Crystal record: Mg3Pt3Ge (R-3m)

Mg3Pt3Ge was modelled from Mg3Rh3Ge (R-3m) by replacing Rh by Pt.

Structure relaxed by r2SCAN in our DFT code. Relaxed separately: the hybrid HSE06 (our DFT code), PBEsol (our DFT code) and the machine-learned potential PET-MAD-S 1.6.

Computing times, on virtual CPUs of a shared AMD EPYC server
Method | k-points | One run
r2SCAN (our DFT code) | 8×8×8 | 52 s on 1 CPU
r2SCAN (GPAW) | 8×8×8 | not given
PBEsol (our DFT code) | 8×8×8 | 29 s on 1 CPU
mBEEF (VASP) | 8×8×8 | not given
HSE06 (our DFT code) | 7×7×7 | 51 s on 6 CPUs
PET-MAD-S 1.6 | n/a | under 1 s on 1 CPU
One run is the wall time to compute the 7-atom cell from scratch, at fixed geometry with those k-points, plus any analysis of its bands, orbitals and charges, which differs between methods.

HSE06 tends to make a metal's bands too wide and its moments too large, so a GGA is often nearer to measurement. The density of states is a broadened average over interpolated bands, and can be 20% or more from the value at the Fermi level itself.

The crystal is trigonal (R-3m). Its primitive cell in fractional coordinates:
a, b, c = 5.333, 5.333, 5.333 Å; α, β, γ = 108.74°, 108.74°, 108.74°
Mg 0 0 0.5
Mg 0.5 0 0
Mg 0 0.5 0
Ge 0.5 0.5 0.5
Pt 0.5 0.5 0
Pt 0 0.5 0.5
Pt 0.5 0 0.5

At 0 K, PBEsol finds it unstable, with imaginary vibration at the zone centre (down to 39i cm⁻¹).

Formation energy (eV/atom): r2SCAN gives −0.660, HSE06 gives −0.728, PBEsol gives −0.604, PET-MAD-S 1.6 gives −0.699
Volume per atom (Å³): r2SCAN gives 17.12, HSE06 gives 17.15, PBEsol gives 17.00, PET-MAD-S 1.6 gives 17.08
Bulk modulus (GPa): PET-MAD-S 1.6 gives 110
Density of states at E_F (states/eV per atom): r2SCAN gives 0.38, HSE06 gives 0.31, PBEsol gives 0.41
Highest phonon at Γ (cm⁻¹): HSE06 gives 349, PBEsol gives 354, PET-MAD-S 1.6 gives 347

It has no band gap in r2SCAN. It has none in HSE06 either.